Relaxed structures: Ti4CuSe8

One point defect at a time was put into Ti4CuSe8: C interstitial; N interstitial. The perfect cell has 26 atoms. Its lattice was held, and the atoms relaxed.

Ti4CuSe8 (I-4m2), relaxed in r2SCAN (VASP):
{"group": "I-4m2", "cell": {"a": 7.369, "c": 10.422}, "sites": [["Cu", "2a", 0, 0, 0], ["Se", "8i", 0, 0.2472, 0.6235], ["Se", "8i", 0, 0.2606, 0.1303], ["Ti", "8i", 0, 0.241, 0.3795]]}

Ti4CuSe8 (I-4m2), relaxed in PBEsol (VASP):
{"group": "I-4m2", "cell": {"a": 7.259, "c": 10.266}, "sites": [["Cu", "2a", 0, 0, 0], ["Se", "8i", 0, 0.2526, 0.6262], ["Se", "8i", 0, 0.2599, 0.13], ["Ti", "8i", 0, 0.2393, 0.3803]]}

A neutral C interstitial in Ti4CuSe8 (I-4m2), 26-atom cell, relaxed in r2SCAN (VASP):
27
Lattice="-5.2108 0 5.2108 -5.2108 0 -5.2108 0 -10.4217 0" pbc="T T T"
Ti -4.025 -3.97 -4.009
Se -6.372 -9.045 -3.711
Se -3.82 -3.881 -1.383
Se -3.792 -9.191 -1.313
Se -6.533 -6.544 -1.345
Ti -3.922 -1.321 -1.306
Se -6.466 -1.229 -1.234
Ti -6.32 -9.121 -0.924
Cu -10.348 -10.383 0.002
Cu -5.205 -5.162 0.04
C -5.691 -9.347 1.109
Ti -3.802 -9.348 1.14
Ti -1.27 -6.573 1.243
Se -9.13 -6.444 1.229
Se -1.276 -3.943 1.222
Se -3.78 -1.407 1.243
Se -7.476 -9.058 1.307
Se -3.8 -6.582 1.299
Se -6.553 -3.734 1.325
Ti -6.331 -0.934 1.295
Se -9.032 -1.419 1.352
Se -3.795 -9.069 3.748
Ti -6.426 -3.937 3.827
Se -6.502 -1.336 3.849
Ti -3.924 -6.551 3.856
Se -6.467 -6.505 3.883
Se -3.898 -3.942 3.891

A neutral C interstitial in Ti4CuSe8 (I-4m2), 26-atom cell, relaxed in PBEsol (VASP):
27
Lattice="-5.1331 0 5.1331 -5.1331 0 -5.1331 0 -10.2662 0" pbc="T T T"
Ti -3.976 -3.94 -3.938
Se -6.261 -8.924 -3.643
Se -3.773 -3.836 -1.352
Se -3.698 -9.026 -1.32
Se -6.434 -6.443 -1.331
Ti -3.866 -1.298 -1.267
Se -6.385 -1.234 -1.245
Ti -6.2 -8.989 -0.936
Cu -10.174 -10.231 0.003
Cu -5.15 -5.081 0.049
C -5.621 -9.166 1.118
Ti -3.739 -9.191 1.116
Ti -1.26 -6.456 1.215
Se -8.966 -6.383 1.234
Se -1.296 -3.86 1.23
Se -7.425 -8.954 1.26
Se -3.757 -6.487 1.269
Se -6.471 -3.65 1.294
Se -8.874 -1.406 1.324
Se -3.69 -1.402 1.255
Ti -6.214 -0.93 1.271
Se -3.726 -8.934 3.689
Se -6.4 -6.438 3.796
Ti -3.879 -6.411 3.815
Ti -6.332 -3.894 3.796
Se -3.819 -3.855 3.815
Se -6.393 -1.318 3.8

A neutral N interstitial in Ti4CuSe8 (I-4m2), 26-atom cell, relaxed in r2SCAN (VASP):
27
Lattice="-5.2108 0 5.2108 -5.2108 0 -5.2108 0 -10.4217 0" pbc="T T T"
Ti -3.976 -3.886 -3.964
Se -3.968 -6.43 -3.918
Se -6.581 -6.554 -1.381
Se -3.842 -3.84 -1.368
Se -6.436 -1.36 -1.414
Ti -3.846 -1.268 -1.365
Se -3.995 -9.093 -1.216
Se -1.293 -6.43 -1.243
Ti -1.247 -3.886 -1.235
Ti -6.513 -9.211 -0.937
Cu -5.192 -5.221 -0.019
Cu -0.096 -10.358 0.096
N -6.169 -9.94 0.959
Ti -6.267 -1.41 1.056
Se -3.797 -1.36 1.225
Ti -4.274 -9.211 1.302
Ti -1.285 -6.542 1.285
Se -1.288 -3.921 1.288
Se -8.994 -1.32 1.303
Se -3.83 -6.554 1.37
Se -6.591 -3.95 1.38
Se -1.49 -9.079 1.49
Se -6.698 -8.278 1.487
Se -6.513 -1.32 3.783
Se -3.905 -9.05 3.905
Ti -3.949 -6.433 3.949
Se -3.919 -3.894 3.919

A neutral N interstitial in Ti4CuSe8 (I-4m2), 26-atom cell, relaxed in PBEsol (VASP):
27
Lattice="-5.1331 0 5.1331 -5.1331 0 -5.1331 0 -10.2662 0" pbc="T T T"
Se -3.881 -6.356 -3.836
Se -6.476 -6.478 -1.367
Se -6.361 -1.373 -1.424
Se -1.298 -6.356 -1.252
Se -3.788 -3.8 -1.345
Ti -3.795 -1.249 -1.338
Se -3.919 -8.945 -1.214
Ti -6.422 -9.104 -0.921
Cu -5.108 -5.17 -0.025
Cu -0.12 -10.185 0.12
N -6.121 -9.8 0.988
Ti -6.171 -1.395 1.037
Ti -1.232 -6.348 1.232
Ti -9.037 -3.818 1.221
Se -3.709 -1.373 1.228
Ti -4.212 -9.104 1.289
Se -3.766 -6.478 1.343
Se -1.295 -3.82 1.295
Se -8.87 -1.299 1.27
Se -6.49 -3.928 1.357
Se -1.488 -8.92 1.488
Se -6.598 -8.104 1.465
Se -6.403 -1.299 3.737
Se -3.827 -3.807 3.827
Se -3.86 -8.918 3.86
Ti -3.89 -6.319 3.89
Ti -6.354 -3.818 3.904
